Magnetic moments of HgCoV3O10 (C2/m)

The starting structure is that of V4HgO10 (C2/m), with the V on one of its sites replaced by Co.

Method
VASP relaxed the atoms and the lattice in PBE+U, with PBE PAW potentials (O, V_pv, Co, Hg), a 520 eV cutoff, Gaussian smearing of 0.05 eV, U = 3.25 eV on V d, U = 3.32 eV on Co d and 6×2×6 k-points along the computed cell's own vectors. The spins are collinear and spin–orbit coupling is left out, so no moment has an orbital part. An atom's moment is the part within a sphere round it, so the atoms' moments needn't add up to the cell's. In a test, such moments on V to Ni lay typically 0.2 to 0.4 μB from measured ordered moments.

Computing times, on virtual CPUs of a shared Intel Xeon server
Method | k-points | Work | Runs | Total CPU time
PBE+U (VASP) | 6×2×6 | 1 cell of 30 atoms, relaxed | 27 | 73 h
A total includes any relaxation, mostly from another method's geometry, and further runs for band edges, spin states, other properties or references, whose cells and meshes can differ.

A machine-learned potential finds that the relaxed structure, once disturbed, distorts and gains about 7 meV per atom or more. The atoms moved far, or the cell changed much in shape, as it relaxed. So its bonds may not be those of the starting structure. The PBE+U formation energy is against the pure elements, each relaxed by the same method but with no U on V or Co. It includes the fitted corrections of Wang et al. (2021) that the Materials Project uses: −0.687 eV for each O, −1.700 eV for each V and −1.638 eV for each Co. In a test on known compounds, such values lay typically 0.05 eV per atom from measured enthalpies, and over 0.18 in one case of ten. It doesn't show whether the crystal is stable against other compounds.

Results
Property | Method and value
Net spin moment of the 30-atom cell | PBE+U gives 8.00 μB
Formation energy | PBE+U gives −1.865 eV/atom
Volume | PBE+U gives 15.96 Å³ per atom

In PBE+U the state given has parallel spins, and a gap at the computed k-points. Its spins started with sizes of 3 μB on V and 4 μB on Co. The crystal was relaxed from a start with parallel spins. No other order was tried, so the true one is left open. The same was done from low starting moments on Co, which ended 0 meV per atom higher, with up to 2.0 μB on Co. The relaxation kept the symmetry of the atoms and their starting spins. Any distortions of under 0.02 Å were then averaged out.

Structure
The crystal is monoclinic, C2/m (No. 12), with a = 21.885 Å, b = 3.661 Å, c = 12.166 Å, β = 100.9°. These and the sites are of the conventional cell, and the computed one has 30 atoms.

Element | Site | Position | Spin moment in PBE+U (μB)
O | 4i | 0.1902, 0, 0.5399 | 0.00
O | 4i | 0.2465, 0, 0.3194 | 0.00
O | 4i | 0.3163, 0, 0.6342 | 0.00
O | 4i | 0.7152, 0, 0.1505 | 0.00
O | 4i | 0.5824, 0, 0.1121 | 0.00
O | 4i | 0.1507, 0, 0.0141 | 0.08
O | 4i | 0.3863, 0, 0.1122 | 0.18
O | 4i | 0.0923, 0, 0.3571 | 0.01
O | 4i | 0.1675, 0, 0.7467 | 0.06
O | 4i | 0.0288, 0, 0.7619 | 0.32
V | 4i | 0.1730, 0, 0.4010 | 0.03
V | 4i | 0.6407, 0, 0.0449 | 0.04
V | 4i | 0.2391, 0, 0.7147 | 0.06
Co | 4i | 0.1059, 0, 0.8411 | 3.01
Hg | 4i | 0.5297, 0, 0.2807 | 0.04